Relaxed structures: NiPt

In NiPt, one Pt atom in 16 was replaced by Li, Ti or Ge. All runs used one cell of 32 atoms, in which the atoms and the lattice relaxed.

Li substituting for Pt in NiPt (P4/mmm), 1 in 16, spin-polarized, relaxed in r2SCAN:
{"group": "I4/mmm", "cell": {"a": 7.635, "c": 14.322}, "sites": [["Li", "2b", 0, 0, 0.5], ["Ni", "16n", 0, 0.2481, 0.3765], ["Ni", "16n", 0, 0.2504, 0.1252], ["Pt", "2a", 0, 0, 0], ["Pt", "4c", 0, 0.5, 0], ["Pt", "4d", 0, 0.5, 0.25], ["Pt", "4e", 0, 0, 0.2528], ["Pt", "8f", 0.25, 0.25, 0.25], ["Pt", "8h", 0.2471, 0.2471, 0.5]]}

Li substituting for Pt in NiPt (P4/mmm), 1 in 16, spin-polarized, relaxed in PBEsol:
{"group": "I4/mmm", "cell": {"a": 7.559, "c": 14.255}, "sites": [["Li", "2b", 0, 0, 0.5], ["Ni", "16n", 0, 0.248, 0.3762], ["Ni", "16n", 0, 0.2507, 0.1249], ["Pt", "2a", 0, 0, 0], ["Pt", "4c", 0, 0.5, 0], ["Pt", "4d", 0, 0.5, 0.25], ["Pt", "4e", 0, 0, 0.2513], ["Pt", "8f", 0.25, 0.25, 0.25], ["Pt", "8h", 0.2464, 0.2464, 0.5]]}

Ti substituting for Pt in NiPt (P4/mmm), 1 in 16, spin-polarized, relaxed in r2SCAN:
{"group": "I4/mmm", "cell": {"a": 7.639, "c": 14.368}, "sites": [["Ni", "16n", 0, 0.2488, 0.1248], ["Ni", "16n", 0, 0.2491, 0.3752], ["Pt", "2a", 0, 0, 0], ["Pt", "4c", 0, 0.5, 0], ["Pt", "4d", 0, 0.5, 0.25], ["Pt", "4e", 0, 0, 0.2513], ["Pt", "8f", 0.25, 0.25, 0.25], ["Pt", "8h", 0.2449, 0.2449, 0.5], ["Ti", "2b", 0, 0, 0.5]]}

Ti substituting for Pt in NiPt (P4/mmm), 1 in 16, spin-polarized, relaxed in PBEsol:
{"group": "I4/mmm", "cell": {"a": 7.574, "c": 14.265}, "sites": [["Ni", "16n", 0, 0.247, 0.3751], ["Ni", "16n", 0, 0.25, 0.1241], ["Pt", "2a", 0, 0, 0], ["Pt", "4c", 0, 0.5, 0], ["Pt", "4d", 0, 0.5, 0.25], ["Pt", "4e", 0, 0, 0.2496], ["Pt", "8f", 0.25, 0.25, 0.25], ["Pt", "8h", 0.245, 0.245, 0.5], ["Ti", "2b", 0, 0, 0.5]]}

Ge substituting for Pt in NiPt (P4/mmm), 1 in 16, spin-polarized, relaxed in r2SCAN:
{"group": "I4/mmm", "cell": {"a": 7.627, "c": 14.422}, "sites": [["Ge", "2b", 0, 0, 0.5], ["Ni", "16n", 0, 0.2475, 0.3752], ["Ni", "16n", 0, 0.2503, 0.1251], ["Pt", "2a", 0, 0, 0], ["Pt", "4c", 0, 0.5, 0], ["Pt", "4d", 0, 0.5, 0.25], ["Pt", "4e", 0, 0, 0.2495], ["Pt", "8f", 0.25, 0.25, 0.25], ["Pt", "8h", 0.2471, 0.2471, 0.5]]}

Ge substituting for Pt in NiPt (P4/mmm), 1 in 16, spin-polarized, relaxed in PBEsol:
{"group": "I4/mmm", "cell": {"a": 7.563, "c": 14.299}, "sites": [["Ge", "2b", 0, 0, 0.5], ["Ni", "16n", 0, 0.2462, 0.3752], ["Ni", "16n", 0, 0.2508, 0.1248], ["Pt", "2a", 0, 0, 0], ["Pt", "4c", 0, 0.5, 0], ["Pt", "4d", 0, 0.5, 0.25], ["Pt", "4e", 0, 0, 0.2485], ["Pt", "8f", 0.25, 0.25, 0.25], ["Pt", "8h", 0.247, 0.247, 0.5]]}
